Relaxed structures: Ba2SrSeO6

Films of Ba2SrSeO6 with (110) faces were cut to different thicknesses. Each has the bulk's composition, and bare surfaces. Indices refer to the conventional cell of the ordered crystal (Fm-3m). The in-plane lattice was held at the bulk's, and all atoms relaxed.

Ba2SrSeO6 (Fm-3m), relaxed in HSE06:
{"group": "Fm-3m", "cell": {"a": 8.355}, "sites": [["Ba", "8c", 0.25, 0.25, 0.25], ["O", "24e", 0, 0, 0.2848], ["Se", "4b", 0, 0, 0.5], ["Sr", "4a", 0, 0, 0]]}

The (110) surface of Ba2SrSeO6 (Fm-3m), 5.9 Å film, relaxed in HSE06:
20
Lattice="5.9076 0 0 0 8.3546 0 0 0 18.5117" pbc="T T F"
O 1.62 0 6.864
O 4.287 0 6.864
Sr 2.954 4.177 7.581
Se 2.954 0 7.948
Ba 0 1.814 7.919
Ba 0 6.541 7.919
O 2.954 1.83 8.024
O 2.954 6.524 8.024
O 1.263 4.177 9.112
O 4.644 4.177 9.112
O 1.69 0 9.4
O 4.217 0 9.4
O 0 2.347 10.488
O 0 6.007 10.488
Ba 2.954 2.364 10.593
Se 0 4.177 10.564
Ba 2.954 5.991 10.593
Sr 0 0 10.93
O 1.334 4.177 11.647
O 4.574 4.177 11.647

The (110) surface of Ba2SrSeO6 (Fm-3m), 5.9 Å film, relaxed in PBEsol:
20
Lattice="5.8903 0 0 0 8.3301 0 0 0 18.5117" pbc="T T F"
O 1.591 0 6.843
O 4.299 0 6.843
Sr 2.945 4.165 7.557
Se 2.945 0 7.919
Ba 0 1.811 7.949
Ba 0 6.519 7.949
O 2.945 1.849 8.005
O 2.945 6.481 8.005
O 1.279 4.165 9.103
O 4.611 4.165 9.103
O 1.666 0 9.409
O 4.224 0 9.409
O 0 2.316 10.507
O 0 6.014 10.507
Ba 2.945 2.354 10.563
Se 0 4.165 10.593
Ba 2.945 5.976 10.563
Sr 0 0 10.955
O 1.354 4.165 11.669
O 4.536 4.165 11.669

The (110) surface of Ba2SrSeO6 (Fm-3m), 5.9 Å film, relaxed in r2SCAN:
20
Lattice="5.9244 0 0 0 8.3784 0 0 0 18.5117" pbc="T T F"
O 1.619 0 6.837
O 4.306 0 6.837
Sr 2.962 4.189 7.558
Se 2.962 0 7.916
Ba 0 1.825 7.927
Ba 0 6.553 7.927
O 2.962 1.845 8.002
O 2.962 6.534 8.002
O 1.28 4.189 9.112
O 4.644 4.189 9.112
O 1.682 0 9.399
O 4.243 0 9.399
O 0 2.344 10.51
O 0 6.034 10.51
Ba 2.962 2.364 10.585
Se 0 4.189 10.596
Ba 2.962 6.014 10.585
Sr 0 0 10.954
O 1.343 4.189 11.675
O 4.581 4.189 11.675

The (110) surface of Ba2SrSeO6 (Fm-3m), 8.8 Å film, relaxed in HSE06:
30
Lattice="5.9076 0 0 0 8.3546 0 0 0 21.457" pbc="T T F"
O 1.612 0 6.631
O 4.296 0 6.631
Se 2.954 0 7.724
Ba 0 1.767 7.767
O 2.954 1.839 7.843
O 2.954 6.515 7.843
Ba 0 6.588 7.767
Sr 2.954 4.177 7.88
O 1.683 0 9.107
O 4.225 0 9.107
O 1.269 4.177 9.432
O 4.638 4.177 9.432
Sr 0 0 10.728
Ba 2.954 2.013 10.728
O 0 2.389 10.728
Se 0 4.177 10.728
O 0 5.965 10.728
Ba 2.954 6.342 10.728
O 1.269 4.177 12.025
O 4.638 4.177 12.025
O 1.683 0 12.349
O 4.225 0 12.349
O 2.954 1.839 13.614
Sr 2.954 4.177 13.577
O 2.954 6.515 13.614
Se 2.954 0 13.733
Ba 0 1.767 13.69
Ba 0 6.588 13.69
O 1.612 0 14.826
O 4.296 0 14.826

The (110) surface of Ba2SrSeO6 (Fm-3m), 8.8 Å film, relaxed in PBEsol:
30
Lattice="5.8903 0 0 0 8.3301 0 0 0 21.457" pbc="T T F"
O 1.582 0 6.625
O 4.308 0 6.625
Se 2.945 0 7.714
Ba 0 1.768 7.804
O 2.945 1.855 7.849
O 2.945 6.475 7.849
Ba 0 6.562 7.804
Sr 2.945 4.165 7.864
O 1.666 0 9.127
O 4.225 0 9.127
O 1.281 4.165 9.42
O 4.609 4.165 9.42
Sr 0 0 10.728
Ba 2.945 2.008 10.728
O 0 2.359 10.728
Se 0 4.165 10.728
O 0 5.971 10.728
Ba 2.945 6.322 10.728
O 1.281 4.165 12.037
O 4.609 4.165 12.037
O 1.666 0 12.33
O 4.225 0 12.33
O 2.945 1.855 13.608
Sr 2.945 4.165 13.593
O 2.945 6.475 13.608
Se 2.945 0 13.743
Ba 0 1.768 13.653
Ba 0 6.562 13.653
O 1.582 0 14.832
O 4.308 0 14.832

The (110) surface of Ba2SrSeO6 (Fm-3m), 8.8 Å film, relaxed in r2SCAN:
30
Lattice="5.9244 0 0 0 8.3784 0 0 0 21.457" pbc="T T F"
O 1.611 0 6.61
O 4.313 0 6.61
Se 2.962 0 7.702
Ba 0 1.783 7.775
O 2.962 1.855 7.832
O 2.962 6.524 7.832
Ba 0 6.595 7.775
Sr 2.962 4.189 7.853
O 1.681 0 9.109
O 4.243 0 9.109
O 1.279 4.189 9.421
O 4.645 4.189 9.421
Sr 0 0 10.728
Ba 2.962 2.021 10.728
O 0 2.388 10.728
Se 0 4.189 10.728
O 0 5.99 10.728
Ba 2.962 6.357 10.728
O 1.279 4.189 12.036
O 4.645 4.189 12.036
O 1.681 0 12.348
O 4.243 0 12.348
O 2.962 1.855 13.625
Sr 2.962 4.189 13.604
O 2.962 6.524 13.625
Ba 0 1.783 13.682
Ba 0 6.595 13.682
Se 2.962 0 13.755
O 1.611 0 14.847
O 4.313 0 14.847

The (110) surface of Ba2SrSeO6 (Fm-3m), 11.8 Å film, relaxed in HSE06:
40
Lattice="5.9076 0 0 0 8.3546 0 0 0 24.4022" pbc="T T F"
O 1.619 0 6.715
O 4.288 0 6.715
Sr 2.954 4.177 7.721
Se 2.954 0 7.804
Ba 0 1.773 7.852
O 2.954 1.835 7.922
O 2.954 6.52 7.922
Ba 0 6.582 7.852
O 1.682 0 9.216
O 4.225 0 9.216
O 1.26 4.177 9.253
O 4.648 4.177 9.253
Ba 2.954 2.055 10.644
O 0 2.381 10.572
Se 0 4.177 10.569
O 0 5.974 10.572
Ba 2.954 6.3 10.644
Sr 0 0 10.907
O 1.281 4.177 11.817
O 4.626 4.177 11.817
O 1.673 0 12.585
O 4.235 0 12.585
Sr 2.954 4.177 13.496
Se 2.954 0 13.833
O 2.954 1.797 13.83
Ba 0 2.122 13.758
Ba 0 6.232 13.758
O 2.954 6.558 13.83
O 1.694 0 15.149
O 4.213 0 15.149
O 1.272 4.177 15.186
O 4.636 4.177 15.186
O 0 2.343 16.48
O 0 6.012 16.48
Ba 2.954 2.404 16.55
Se 0 4.177 16.598
Ba 2.954 5.95 16.55
Sr 0 0 16.681
O 1.335 4.177 17.687
O 4.573 4.177 17.687

The (110) surface of Ba2SrSeO6 (Fm-3m), 11.8 Å film, relaxed in PBEsol:
40
Lattice="5.8903 0 0 0 8.3301 0 0 0 24.4022" pbc="T T F"
O 1.591 0 6.709
O 4.299 0 6.709
Sr 2.945 4.165 7.705
Se 2.945 0 7.796
Ba 0 1.771 7.884
O 2.945 1.852 7.929
O 2.945 6.478 7.929
Ba 0 6.559 7.884
O 1.661 0 9.238
O 4.229 0 9.238
O 1.273 4.165 9.242
O 4.618 4.165 9.242
Ba 2.945 2.051 10.642
O 0 2.351 10.578
Se 0 4.165 10.574
O 0 5.979 10.578
Ba 2.945 6.279 10.642
Sr 0 0 10.914
O 1.293 4.165 11.83
O 4.598 4.165 11.83
O 1.652 0 12.572
O 4.238 0 12.572
Sr 2.945 4.165 13.488
Se 2.945 0 13.829
O 2.945 1.814 13.824
Ba 0 2.114 13.76
Ba 0 6.216 13.76
O 2.945 6.516 13.824
O 1.673 0 15.16
O 4.218 0 15.16
O 1.284 4.165 15.165
O 4.606 4.165 15.165
O 0 2.313 16.474
Ba 2.945 2.394 16.519
Ba 2.945 5.936 16.519
O 0 6.017 16.474
Se 0 4.165 16.606
Sr 0 0 16.697
O 1.354 4.165 17.693
O 4.537 4.165 17.693

The (110) surface of Ba2SrSeO6 (Fm-3m), 11.8 Å film, relaxed in r2SCAN:
40
Lattice="5.9244 0 0 0 8.3784 0 0 0 24.4022" pbc="T T F"
O 1.619 0 6.685
O 4.306 0 6.685
Sr 2.962 4.189 7.698
Se 2.962 0 7.774
Ba 0 1.786 7.847
Ba 0 6.592 7.847
O 2.962 1.85 7.902
O 2.962 6.529 7.902
O 1.677 0 9.21
O 4.247 0 9.21
O 1.271 4.189 9.247
O 4.654 4.189 9.247
Ba 2.962 2.059 10.647
O 0 2.379 10.579
Se 0 4.189 10.573
O 0 5.999 10.579
Ba 2.962 6.319 10.647
Sr 0 0 10.899
O 1.289 4.189 11.83
O 4.636 4.189 11.83
O 1.674 0 12.572
O 4.251 0 12.572
Sr 2.962 4.189 13.503
Se 2.962 0 13.829
O 2.962 1.81 13.823
Ba 0 2.13 13.755
Ba 0 6.249 13.755
O 2.962 6.568 13.823
O 1.692 0 15.156
O 4.233 0 15.156
O 1.285 4.189 15.193
O 4.639 4.189 15.193
O 0 2.339 16.5
O 0 6.039 16.5
Ba 2.962 2.403 16.556
Se 0 4.189 16.628
Ba 2.962 5.975 16.556
Sr 0 0 16.704
O 1.343 4.189 17.717
O 4.581 4.189 17.717
